Relaxed structures: GaS

Shear strain was applied to GaS between [1-100] and [11-20]. The strain is the decrease of the right angle between them, in hundredths of a radian. Only the atoms relaxed in the strained cells.

GaS (P63/mmc), relaxed in PBEsol+D3 (SIESTA):
{"group": "P6_3/mmc", "cell": {"a": 3.575, "c": 15.078}, "sites": [["Ga", "4e", 0, 0, 0.1693], ["S", "4f", "1/3", "2/3", 0.0964]]}

GaS (P63/mmc), +1.12% shear strain between [1-100] and [11-20], relaxed in HSE06+D3 (VASP):
{"group": "P2_1/m", "cell": {"a": 3.566, "b": 15.796, "c": 3.584, "beta": 119.52}, "sites": [["Ga", "4f", 0.0001, 0.6723, 0.0025], ["S", "4f", 0.3335, 0.6049, 0.6674]]}

GaS (P63/mmc), +1.12% shear strain between [1-100] and [11-20], relaxed in rVV10 (our DFT code):
{"group": "P2_1/m", "cell": {"a": 3.637, "b": 15.404, "c": 3.655, "beta": 119.52}, "sites": [["Ga", "4f", 0, 0.1695, 0.9972], ["S", "4f", 0.3333, 0.5991, 0.6677]]}

GaS (P63/mmc), +2.25% shear strain between [1-100] and [11-20], relaxed in HSE06+D3 (VASP):
{"group": "P2_1/m", "cell": {"a": 3.549, "b": 15.796, "c": 3.584, "beta": 119.03}, "sites": [["Ga", "4f", 0.0009, 0.1723, 0.9947], ["S", "4f", 0.3326, 0.6049, 0.6683]]}

GaS (P63/mmc), +2.25% shear strain between [1-100] and [11-20], relaxed in rVV10 (our DFT code):
{"group": "P2_1/m", "cell": {"a": 3.619, "b": 15.404, "c": 3.655, "beta": 119.03}, "sites": [["Ga", "4f", 0.0001, 0.1695, 0.9944], ["S", "4f", 0.3333, 0.5991, 0.6687]]}

GaS (P63/mmc), +2.25% shear strain between [1-100] and [11-20], relaxed in r2SCAN+D3(BJ) (our DFT code):
{"group": "P2_1/m", "cell": {"a": 3.545, "b": 15.504, "c": 3.58, "beta": 119.03}, "sites": [["Ga", "4f", 0.0003, 0.1715, 0.9921], ["S", "4f", 0.3332, 0.6026, 0.6708]]}

GaS (P63/mmc), +3.38% shear strain between [1-100] and [11-20], relaxed in HSE06+D3 (VASP):
{"group": "P2_1/m", "cell": {"a": 3.531, "b": 15.796, "c": 3.584, "beta": 118.54}, "sites": [["Ga", "4f", 0.0002, 0.1723, 0.9867], ["S", "4f", 0.3333, 0.6049, 0.6744]]}

GaS (P63/mmc), +3.38% shear strain between [1-100] and [11-20], relaxed in rVV10 (our DFT code):
{"group": "P2_1/m", "cell": {"a": 3.601, "b": 15.404, "c": 3.655, "beta": 118.54}, "sites": [["Ga", "4f", 0.0006, 0.1695, 0.9865], ["S", "4f", 0.333, 0.5991, 0.6749]]}

GaS (P63/mmc), +3.38% shear strain between [1-100] and [11-20], relaxed in r2SCAN+D3(BJ) (our DFT code):
{"group": "P2_1/m", "cell": {"a": 3.527, "b": 15.504, "c": 3.58, "beta": 118.54}, "sites": [["Ga", "4f", 0.0009, 0.1715, 0.9859], ["S", "4f", 0.3327, 0.6026, 0.6751]]}

GaS (P63/mmc), +3.38% shear strain between [1-100] and [11-20], relaxed in LDA (GPAW):
{"group": "P2_1/m", "cell": {"a": 3.507, "b": 15.07, "c": 3.56, "beta": 118.54}, "sites": [["Ga", "4f", 0.0021, 0.1698, 0.9842], ["S", "4f", 0.3316, 0.5974, 0.6761]]}

GaS (P63/mmc), +3.38% shear strain between [1-100] and [11-20], relaxed in PBEsol+D3 (SIESTA):
{"group": "P2_1/m", "cell": {"a": 3.523, "b": 15.078, "c": 3.576, "beta": 118.54}, "sites": [["Ga", "4f", 0.002, 0.1693, 0.9851], ["S", "4f", 0.3317, 0.5964, 0.6754]]}
